Relaxed structures: Mg3SeTe2

One point defect at a time was put into Mg3SeTe2: Mg vacancy (next to 2 Se and 2 Te); Mg vacancy (next to 4 Te). The perfect cell has 30 atoms. Its lattice was held, and the atoms relaxed.

A neutral Mg vacancy (next to 2 Se and 2 Te) in Mg3SeTe2 (I-4m2), 30-atom cell, relaxed in r2SCAN (VASP):
29
Lattice="-4.4582 -8.9164 0 8.9164 -4.4582 0 -2.2291 6.6873 9.3644" pbc="T T T"
Te -1.418 -8.925 1.627
Te 1.418 -8.907 1.627
Te 2.229 -4.458 1.622
Te -2.31 -4.463 1.666
Te 6.769 -4.453 1.666
Mg 0.004 -4.463 3.341
Mg 4.454 -4.453 3.341
Mg 4.559 -8.912 3.502
Mg -0.101 -0.005 3.502
Se 0.042 -6.618 4.635
Se 4.416 -2.298 4.635
Se 4.396 -6.694 4.706
Se 0.062 -2.223 4.706
Se 0 2.229 4.708
Mg -2.229 -2.229 6.011
Mg 2.369 2.133 5.973
Mg -2.369 2.325 5.973
Mg 2.11 -6.622 6.087
Mg 2.348 -2.294 6.087
Te -2.224 -4.523 7.554
Te -2.234 0.065 7.554
Te 2.192 -0.04 7.747
Te -2.192 4.498 7.747
Te 2.229 -4.458 7.883
Mg -0.136 -4.444 9.344
Mg -4.322 -0.015 9.344
Mg -0.13 0.011 9.311
Mg 4.458 0 9.349
Mg 0.13 4.447 9.311

A neutral Mg vacancy (next to 2 Se and 2 Te) in Mg3SeTe2 (I-4m2), 30-atom cell, relaxed in PBEsol (VASP):
29
Lattice="-4.4525 -8.905 0 8.905 -4.4525 0 -2.2263 6.6788 9.3226" pbc="T T T"
Te 2.226 -4.452 1.618
Te -1.414 -8.92 1.655
Te 1.414 -8.89 1.655
Te -2.318 -4.457 1.665
Te 6.771 -4.448 1.665
Mg -0.003 -4.464 3.332
Mg 4.456 -4.441 3.332
Mg 4.503 -8.898 3.47
Mg -0.051 -0.007 3.47
Se 0.043 -6.664 4.564
Se 4.409 -2.241 4.564
Se 4.375 -6.678 4.692
Se 0.078 -2.227 4.692
Se 0 2.226 4.697
Mg 2.375 2.128 5.935
Mg -2.375 2.324 5.935
Mg -2.226 -2.226 5.969
Mg 2.086 -6.608 6.061
Mg 2.366 -2.297 6.061
Te -2.211 -4.517 7.515
Te -2.241 0.064 7.515
Te 2.182 -0.04 7.712
Te -2.182 4.493 7.712
Te 2.226 -4.453 7.859
Mg -0.139 -4.425 9.321
Mg -4.314 -0.028 9.321
Mg -0.137 0.004 9.276
Mg 4.453 0 9.305
Mg 0.137 4.449 9.276

A neutral Mg vacancy (next to 4 Te) in Mg3SeTe2 (I-4m2), 30-atom cell, spin-polarized, relaxed in r2SCAN (VASP):
{"group": "I-4", "cell": {"a": 9.969, "c": 18.729}, "sites": [["Mg", "4f", 0, 0.5, 0.0756], ["Mg", "8g", 0.0944, 0.7971, 0.5738], ["Mg", "8g", 0.0996, 0.7979, 0.9275], ["Mg", "8g", 0.1202, 0.8047, 0.2501], ["Se", "2a", 0, 0, 0], ["Se", "8g", 0.1029, 0.2978, 0.4965], ["Te", "4e", 0, 0, 0.3367], ["Te", "8g", 0.0862, 0.3272, 0.8383], ["Te", "8g", 0.091, 0.2925, 0.1633]]}

A neutral Mg vacancy (next to 4 Te) in Mg3SeTe2 (I-4m2), 30-atom cell, spin-polarized, relaxed in PBEsol (VASP):
{"group": "I-4", "cell": {"a": 9.956, "c": 18.645}, "sites": [["Mg", "4f", 0, 0.5, 0.0761], ["Mg", "8g", 0.0943, 0.7955, 0.5742], ["Mg", "8g", 0.0973, 0.7969, 0.9269], ["Mg", "8g", 0.1238, 0.8057, 0.2497], ["Se", "2a", 0, 0, 0], ["Se", "8g", 0.1037, 0.2979, 0.4961], ["Te", "4e", 0, 0, 0.3363], ["Te", "8g", 0.0828, 0.335, 0.8359], ["Te", "8g", 0.09, 0.2909, 0.1637]]}
